Relaxed structures: NiO2

In NiO2, one Ni atom in 9 was replaced by Mg, Cr or Bi. All runs used one cell of 27 atoms, in which the atoms and the lattice relaxed.

Mg substituting for Ni in NiO2 (P-3m1), 1 in 9, spin-polarized, relaxed in r2SCAN+D3(BJ):
{"group": "R-3m", "cell": {"a": 8.422, "c": 12.603}, "sites": [["Mg", "3a", 0, 0, 0], ["Ni", "6c", 0, 0, 0.3337], ["Ni", "18f", 0, 0.336, 0], ["O", "18h", 0.0917, 0.5459, 0.5917], ["O", "18h", 0.1101, 0.2201, 0.2597], ["O", "18h", 0.1105, 0.221, 0.5923]]}

Mg substituting for Ni in NiO2 (P-3m1), 1 in 9, spin-polarized, relaxed in rVV10:
{"group": "R-3m", "cell": {"a": 8.618, "c": 12.515}, "sites": [["Mg", "3a", 0, 0, 0], ["Ni", "6c", 0, 0, 0.3341], ["Ni", "18f", 0, 0.3355, 0], ["O", "18h", 0.0924, 0.5462, 0.5905], ["O", "18h", 0.1099, 0.2198, 0.2585], ["O", "18h", 0.1107, 0.2213, 0.5904]]}

Mg substituting for Ni in NiO2 (P-3m1), 1 in 9, spin-polarized, relaxed in r2SCAN+rVV10:
{"group": "R-3m", "cell": {"a": 8.419, "c": 12.492}, "sites": [["Mg", "3a", 0, 0, 0], ["Ni", "6c", 0, 0, 0.3336], ["Ni", "18f", 0, 0.336, 0], ["O", "18h", 0.0917, 0.5459, 0.591], ["O", "18h", 0.1101, 0.2201, 0.2589], ["O", "18h", 0.1105, 0.221, 0.5915]]}

Cr substituting for Ni in NiO2 (P-3m1), 1 in 9, spin-polarized, relaxed in r2SCAN+D3(BJ):
{"group": "R-3m", "cell": {"a": 8.355, "c": 13.212}, "sites": [["Cr", "3a", 0, 0, 0], ["Ni", "6c", 0, 0, 0.3329], ["Ni", "18f", 0, 0.3346, 0], ["O", "18h", 0.1062, 0.5531, 0.5953], ["O", "18h", 0.1106, 0.2212, 0.5959], ["O", "18h", 0.111, 0.222, 0.2621]]}

Cr substituting for Ni in NiO2 (P-3m1), 1 in 9, spin-polarized, relaxed in rVV10:
{"group": "R-3m", "cell": {"a": 8.554, "c": 12.895}, "sites": [["Cr", "3a", 0, 0, 0], ["Ni", "6c", 0, 0, 0.333], ["Ni", "18f", 0, 0.3344, 0], ["O", "18h", 0.1086, 0.5543, 0.593], ["O", "18h", 0.1106, 0.2212, 0.5932], ["O", "18h", 0.111, 0.222, 0.2595]]}

Cr substituting for Ni in NiO2 (P-3m1), 1 in 9, spin-polarized, relaxed in r2SCAN+rVV10:
{"group": "R-3m", "cell": {"a": 8.351, "c": 13.038}, "sites": [["Cr", "3a", 0, 0, 0], ["Ni", "6c", 0, 0, 0.3329], ["Ni", "18f", 0, 0.3346, 0], ["O", "18h", 0.1062, 0.5531, 0.5943], ["O", "18h", 0.1106, 0.2212, 0.5949], ["O", "18h", 0.111, 0.222, 0.261]]}

Bi substituting for Ni in NiO2 (P-3m1), 1 in 9, relaxed in r2SCAN+D3(BJ):
{"group": "R-3m", "cell": {"a": 8.553, "c": 13.218}, "sites": [["Bi", "3a", 0, 0, 0], ["Ni", "6c", 0, 0, 0.3346], ["Ni", "18f", 0, 0.3409, 0], ["O", "18h", 0.0834, 0.5417, 0.5926], ["O", "18h", 0.1091, 0.2182, 0.5953], ["O", "18h", 0.1098, 0.2196, 0.2637]]}

Bi substituting for Ni in NiO2 (P-3m1), 1 in 9, relaxed in rVV10:
{"group": "R-3m", "cell": {"a": 8.769, "c": 12.919}, "sites": [["Bi", "3a", 0, 0, 0], ["Ni", "6c", 0, 0, 0.3358], ["Ni", "18f", 0, 0.3408, 0], ["O", "18h", 0.0816, 0.5408, 0.5904], ["O", "18h", 0.1092, 0.2184, 0.5919], ["O", "18h", 0.1093, 0.2186, 0.2619]]}

Bi substituting for Ni in NiO2 (P-3m1), 1 in 9, relaxed in r2SCAN+rVV10:
{"group": "R-3m", "cell": {"a": 8.55, "c": 13.051}, "sites": [["Bi", "3a", 0, 0, 0], ["Ni", "6c", 0, 0, 0.3347], ["Ni", "18f", 0, 0.3409, 0], ["O", "18h", 0.0833, 0.5417, 0.5917], ["O", "18h", 0.1092, 0.2183, 0.5942], ["O", "18h", 0.1097, 0.2195, 0.2628]]}
